Relaxed structures: HfSSe

The amount of As in HfSSe was varied, by putting it in place of one Se atom (site 2 of 4) in cells of 36 and 12 atoms. In each cell the atoms and the lattice relaxed.

HfSSe (P3m1), relaxed in PBE+D3(BJ) (VASP):
{"group": "P3m1", "cell": {"a": 3.659, "c": 23.672}, "sites": [["Hf", "1b", "1/3", "2/3", 0.2513], ["Hf", "1b", "1/3", "2/3", 0.4915], ["Hf", "1b", "1/3", "2/3", 0.751], ["Hf", "1b", "1/3", "2/3", 0.9998], ["S", "1a", 0, 0, 0.191], ["S", "1a", 0, 0, 0.4323], ["S", "1a", 0, 0, 0.9406], ["S", "1c", "2/3", "1/3", 0.3115], ["Se", "1a", 0, 0, 0.6831], ["Se", "1c", "2/3", "1/3", 0.0687], ["Se", "1c", "2/3", "1/3", 0.5604], ["Se", "1c", "2/3", "1/3", 0.8189]]}

As substituting for Se (site 2 of 4) in HfSSe (P3m1), 8.33% As, relaxed in PBE+D3(BJ) (VASP):
{"group": "P31m", "cell": {"a": 6.313, "c": 23.547}, "sites": [["As", "1a", 0, 0, 0.3205], ["Hf", "3c", 0, 0.6666, 0.5068], ["Hf", "3c", 0, 0.6667, 0.7482], ["Hf", "3c", 0, 0.6667, 0.001], ["Hf", "3c", 0, 0.6708, 0.2506], ["S", "1a", 0, 0, 0.0608], ["S", "1a", 0, 0, 0.5666], ["S", "1a", 0, 0, 0.8091], ["S", "2b", "1/3", "2/3", 0.0607], ["S", "2b", "1/3", "2/3", 0.5665], ["S", "2b", "1/3", "2/3", 0.8091], ["S", "3c", 0, 0.3334, 0.6874], ["Se", "2b", "1/3", "2/3", 0.3191], ["Se", "3c", 0, 0.3318, 0.4372], ["Se", "3c", 0, 0.3333, 0.9315], ["Se", "3c", 0, 0.3363, 0.1814]]}

As substituting for Se (site 2 of 4) in HfSSe (P3m1), 25% As, relaxed in PBE+D3(BJ) (VASP):
12
Lattice="-1.8075 3.1307 0 -1.8075 -3.1307 0 0 0 23.6651" pbc="T T T"
Se -1.807 1.044 1.64
S 0 0 4.519
Hf -1.807 -1.044 5.967
S -1.807 1.044 7.412
S 0 0 10.251
Hf -1.807 -1.044 11.669
Se -1.807 1.044 13.329
As 0 0 15.989
Hf -1.807 -1.044 17.76
Se -1.807 1.044 19.393
S 0 0 22.236
Hf -1.807 -1.044 23.659
